Relaxed structures: InScCu2O2Te2

Hydrostatic pressure was applied to InScCu2O2Te2. The atoms and the lattice relaxed at each pressure.

InScCu2O2Te2 (P4mm), relaxed in MS0 (VASP):
{"group": "P4mm", "cell": {"a": 3.854, "c": 9.511}, "sites": [["Cu", "2c", 0, 0.5, 0.377], ["In", "1a", 0, 0, 0.9922], ["O", "2c", 0, 0.5, 0.8661], ["Sc", "1b", 0.5, 0.5, 0.782], ["Te", "1a", 0, 0, 0.5569], ["Te", "1b", 0.5, 0.5, 0.1927]]}

InScCu2O2Te2 (P4mm), relaxed in HSE06 (our DFT code):
{"group": "P4mm", "cell": {"a": 3.856, "c": 9.573}, "sites": [["Cu", "2c", 0, 0.5, 0.3759], ["In", "1a", 0, 0, 0.9913], ["O", "2c", 0, 0.5, 0.8672], ["Sc", "1b", 0.5, 0.5, 0.7877], ["Te", "1a", 0, 0, 0.5602], ["Te", "1b", 0.5, 0.5, 0.1846]]}

InScCu2O2Te2 (P4mm), relaxed in HSEsol (our DFT code):
{"group": "P4mm", "cell": {"a": 3.814, "c": 9.428}, "sites": [["Cu", "2c", 0, 0.5, 0.3768], ["In", "1a", 0, 0, 0.991], ["O", "2c", 0, 0.5, 0.867], ["Sc", "1b", 0.5, 0.5, 0.7839], ["Te", "1a", 0, 0, 0.5623], ["Te", "1b", 0.5, 0.5, 0.1851]]}

InScCu2O2Te2 (P4mm), at 5 GPa, relaxed in r2SCAN (our DFT code):
{"group": "P4mm", "cell": {"a": 3.792, "c": 9.252}, "sites": [["Cu", "2c", 0, 0.5, 0.3797], ["In", "1a", 0, 0, 0.9913], ["O", "2c", 0, 0.5, 0.8659], ["Sc", "1b", 0.5, 0.5, 0.7746], ["Te", "1a", 0, 0, 0.5686], ["Te", "1b", 0.5, 0.5, 0.1844]]}

InScCu2O2Te2 (P4mm), at 5 GPa, relaxed in PBEsol (our DFT code):
{"group": "P4mm", "cell": {"a": 3.763, "c": 9.167}, "sites": [["Cu", "2c", 0, 0.5, 0.3808], ["In", "1a", 0, 0, 0.993], ["O", "2c", 0, 0.5, 0.8637], ["Sc", "1b", 0.5, 0.5, 0.7721], ["Te", "1a", 0, 0, 0.5706], ["Te", "1b", 0.5, 0.5, 0.1854]]}

InScCu2O2Te2 (P4mm), at 5 GPa, relaxed in MS0 (VASP):
{"group": "P4mm", "cell": {"a": 3.782, "c": 9.21}, "sites": [["Cu", "2c", 0, 0.5, 0.379], ["In", "1a", 0, 0, 0.9939], ["O", "2c", 0, 0.5, 0.866], ["Sc", "1b", 0.5, 0.5, 0.7722], ["Te", "1a", 0, 0, 0.5657], ["Te", "1b", 0.5, 0.5, 0.1881]]}

InScCu2O2Te2 (P4mm), at 5 GPa, relaxed in HSE06 (our DFT code):
{"group": "P4mm", "cell": {"a": 3.789, "c": 9.247}, "sites": [["Cu", "2c", 0, 0.5, 0.3792], ["In", "1a", 0, 0, 0.9909], ["O", "2c", 0, 0.5, 0.8669], ["Sc", "1b", 0.5, 0.5, 0.7757], ["Te", "1a", 0, 0, 0.5706], ["Te", "1b", 0.5, 0.5, 0.1806]]}

InScCu2O2Te2 (P4mm), at 10 GPa, relaxed in r2SCAN (our DFT code):
{"group": "P4mm", "cell": {"a": 3.743, "c": 9.054}, "sites": [["Cu", "2c", 0, 0.5, 0.3807], ["In", "1a", 0, 0, 0.9932], ["O", "2c", 0, 0.5, 0.8658], ["Sc", "1b", 0.5, 0.5, 0.7691], ["Te", "1a", 0, 0, 0.5728], ["Te", "1b", 0.5, 0.5, 0.1818]]}

InScCu2O2Te2 (P4mm), at 10 GPa, relaxed in PBEsol (our DFT code):
{"group": "P4mm", "cell": {"a": 3.717, "c": 8.958}, "sites": [["Cu", "2c", 0, 0.5, 0.382], ["In", "1a", 0, 0, 0.9949], ["O", "2c", 0, 0.5, 0.8637], ["Sc", "1b", 0.5, 0.5, 0.7663], ["Te", "1a", 0, 0, 0.5753], ["Te", "1b", 0.5, 0.5, 0.1823]]}

InScCu2O2Te2 (P4mm), at 10 GPa, relaxed in MS0 (VASP):
{"group": "P4mm", "cell": {"a": 3.736, "c": 8.985}, "sites": [["Cu", "2c", 0, 0.5, 0.3812], ["In", "1a", 0, 0, 0.9954], ["O", "2c", 0, 0.5, 0.8653], ["Sc", "1b", 0.5, 0.5, 0.7656], ["Te", "1a", 0, 0, 0.5709], ["Te", "1b", 0.5, 0.5, 0.1851]]}

InScCu2O2Te2 (P4mm), at 10 GPa, relaxed in HSE06 (our DFT code):
{"group": "P4mm", "cell": {"a": 3.742, "c": 9.044}, "sites": [["Cu", "2c", 0, 0.5, 0.3805], ["In", "1a", 0, 0, 0.992], ["O", "2c", 0, 0.5, 0.8669], ["Sc", "1b", 0.5, 0.5, 0.7697], ["Te", "1a", 0, 0, 0.5751], ["Te", "1b", 0.5, 0.5, 0.1786]]}

InScCu2O2Te2 (P4mm), at 15 GPa, relaxed in r2SCAN (our DFT code):
{"group": "P4mm", "cell": {"a": 3.704, "c": 8.9}, "sites": [["Cu", "2c", 0, 0.5, 0.3812], ["In", "1a", 0, 0, 0.995], ["O", "2c", 0, 0.5, 0.8658], ["Sc", "1b", 0.5, 0.5, 0.7652], ["Te", "1a", 0, 0, 0.5756], ["Te", "1b", 0.5, 0.5, 0.1802]]}

InScCu2O2Te2 (P4mm), at 15 GPa, relaxed in PBEsol (our DFT code):
{"group": "P4mm", "cell": {"a": 3.68, "c": 8.796}, "sites": [["Cu", "2c", 0, 0.5, 0.3827], ["In", "1a", 0, 0, 0.9966], ["O", "2c", 0, 0.5, 0.8637], ["Sc", "1b", 0.5, 0.5, 0.762], ["Te", "1a", 0, 0, 0.5785], ["Te", "1b", 0.5, 0.5, 0.1801]]}

InScCu2O2Te2 (P4mm), at 15 GPa, relaxed in MS0 (VASP):
{"group": "P4mm", "cell": {"a": 3.699, "c": 8.829}, "sites": [["Cu", "2c", 0, 0.5, 0.382], ["In", "1a", 0, 0, 0.9971], ["O", "2c", 0, 0.5, 0.8653], ["Sc", "1b", 0.5, 0.5, 0.7614], ["Te", "1a", 0, 0, 0.5741], ["Te", "1b", 0.5, 0.5, 0.1828]]}

InScCu2O2Te2 (P4mm), at 15 GPa, relaxed in HSE06 (our DFT code):
{"group": "P4mm", "cell": {"a": 3.704, "c": 8.882}, "sites": [["Cu", "2c", 0, 0.5, 0.3811], ["In", "1a", 0, 0, 0.9937], ["O", "2c", 0, 0.5, 0.8668], ["Sc", "1b", 0.5, 0.5, 0.7655], ["Te", "1a", 0, 0, 0.5779], ["Te", "1b", 0.5, 0.5, 0.1771]]}

InScCu2O2Te2 (P4mm), at 15 GPa, relaxed in HSEsol (our DFT code):
{"group": "P4mm", "cell": {"a": 3.676, "c": 8.798}, "sites": [["Cu", "2c", 0, 0.5, 0.3814], ["In", "1a", 0, 0, 0.9941], ["O", "2c", 0, 0.5, 0.8665], ["Sc", "1b", 0.5, 0.5, 0.7643], ["Te", "1a", 0, 0, 0.578], ["Te", "1b", 0.5, 0.5, 0.1778]]}
